Computed properties of TiWRuAl3 (Amm2)

TiWRuAl3 was modelled from TiWPtAl3 (Amm2; itself made from TiAl2 by substitution) by replacing Pt by Ru.

How was it computed?
The DFT code relaxed the cell in r2SCAN, with the DFT code's soft PAW datasets, plane waves to 500 eV, Gaussian smearing of 0.1 eV. A copy was also relaxed with the hybrid HSE06.

Computing times, on virtual CPUs of a shared AMD EPYC server
Method | k-points | One run
r2SCAN | 10×12×12 | 2.5 min on 1 CPU
r2SCAN+SOC | 10×12×12 | 3.9 min on 2 CPUs
HSE06 | 8×10×10 | 2 min on 8 CPUs
One run is the wall time to compute the 6-atom cell from scratch, at fixed geometry with those k-points, plus any analysis of its bands, orbitals and charges, which differs between methods.

The plasma energy is the unscreened one, from the bands' slopes on the Fermi surface, which was sampled on a fine grid of its own, and not on the k-mesh. It is not the plasmon's energy, which is shifted by transitions between bands. Among metals that have been measured, Drude fits to optical data mostly come within 10% of such values for simple and noble metals. They are up to about 40% lower for transition metals and their compounds, and lower still for strongly correlated ones. The mean over directions is a root mean square. Spin-orbit coupling can matter with W: in tests on metals with 5d elements, it lowered the plasma energy by 5% typically and 17% at most. The product ρλ of resistivity and mean free path follows from the Fermi surface alone, which was sampled on a fine grid of its own, and not on the k-mesh. It assumes one mean free path λ for all electrons, and gives neither ρ nor λ by itself. The smaller it is, the less resistivity a thin film's or wire's surfaces add. As a guide to real films it is rough: among metals that have been measured, fits to resistivity against thickness match it for some, and are larger for most, at times tenfold. The mean over directions is a harmonic one. Spin-orbit coupling can matter with W: in tests on W and Pt, it raised ρλ by 10 to 25%. HSE06 tends to make a metal's bands too wide and its moments too large, so a GGA is often nearer to measurement.

Where are the atoms?
data_TiWRuAl3
_symmetry_space_group_name_H-M 'Amm2'
_symmetry_Int_Tables_number 38
_cell_length_a 4.306
_cell_length_b 3.234
_cell_length_c 12.721
_cell_angle_alpha 90
_cell_angle_beta 90
_cell_angle_gamma 90
loop_
_atom_site_label
_atom_site_fract_x
_atom_site_fract_y
_atom_site_fract_z
Al1 0 0 0.5051
Al2 0.5 0 0.0004
Al3 0.5 0 0.3187
Ti1 0 0 0.1753
W1 0 0 0.8428
Ru1 0.5 0 0.6577

What does the calculation predict?
Property | Method and value
Formation energy (eV/atom) | r2SCAN gives −0.410, HSE06 gives −0.458
Volume per atom (Å³) | r2SCAN gives 14.76, HSE06 gives 14.70
Drude plasma energy (mean over directions), in eV | r2SCAN gives 2.55
Resistivity times mean free path, ρλ (mean over directions), in 10⁻¹⁶ Ω m² | r2SCAN gives 24.2

It has no band gap in r2SCAN. It has none in HSE06 either.

What is known of its stability?
At 0 K, the machine-learned potential SevenNet-0 finds it unstable, with imaginary vibration in a supercell of 48 atoms (down to 39i cm⁻¹).